Relaxed structures: HfTi3O8

In HfTi3O8, every Ti atom was replaced by V, Zr or Nb. Each began in the structure of HfTi3O8, and the atoms and the lattice relaxed within its symmetry.

HfV3O8 (C222), spin-polarized, unstable to distortion according to a learned potential, relaxed in PBEsol (VASP):
{"group": "C222", "cell": {"a": 5.352, "b": 9.552, "c": 5.353}, "sites": [["Hf", "2c", 0, 0.5, 0.5], ["O", "4g", 0, 0.2071, 0], ["O", "4h", 0, 0.2809, 0.5], ["O", "8l", 0.2419, 0.0481, 0.2377], ["V", "2a", 0, 0, 0], ["V", "4k", 0.25, 0.25, 0.2491]]}

HfNb3O8 (C222), unstable to distortion according to a learned potential, relaxed in r2SCAN (VASP):
{"group": "C222", "cell": {"a": 5.723, "b": 9.131, "c": 5.726}, "sites": [["Hf", "2c", 0, 0.5, 0.5], ["Nb", "2a", 0, 0, 0], ["Nb", "4k", 0.25, 0.25, 0.2397], ["O", "4g", 0, 0.24, 0], ["O", "4h", 0, 0.2701, 0.5], ["O", "8l", 0.2473, 0.0199, 0.2503]]}

HfNb3O8 (C222), held on the lattice of HfTi3O8, relaxed in r2SCAN (VASP):
{"group": "C222", "cell": {"a": 5.413, "b": 9.846, "c": 5.42}, "sites": [["Hf", "2c", 0, 0.5, 0.5], ["Nb", "2a", 0, 0, 0], ["Nb", "4k", 0.25, 0.25, 0.2521], ["O", "4g", 0, 0.2058, 0], ["O", "4h", 0, 0.2865, 0.5], ["O", "8l", 0.2485, 0.457, 0.2443]]}

HfNb3O8 (C222), held on the lattice of HfTi3O8, relaxed in PBEsol (VASP):
{"group": "C222", "cell": {"a": 5.397, "b": 9.84, "c": 5.403}, "sites": [["Hf", "2c", 0, 0.5, 0.5], ["Nb", "2a", 0, 0, 0], ["Nb", "4k", 0.25, 0.25, 0.2521], ["O", "4g", 0, 0.206, 0], ["O", "4h", 0, 0.2855, 0.5], ["O", "8l", 0.2481, 0.4569, 0.2428]]}
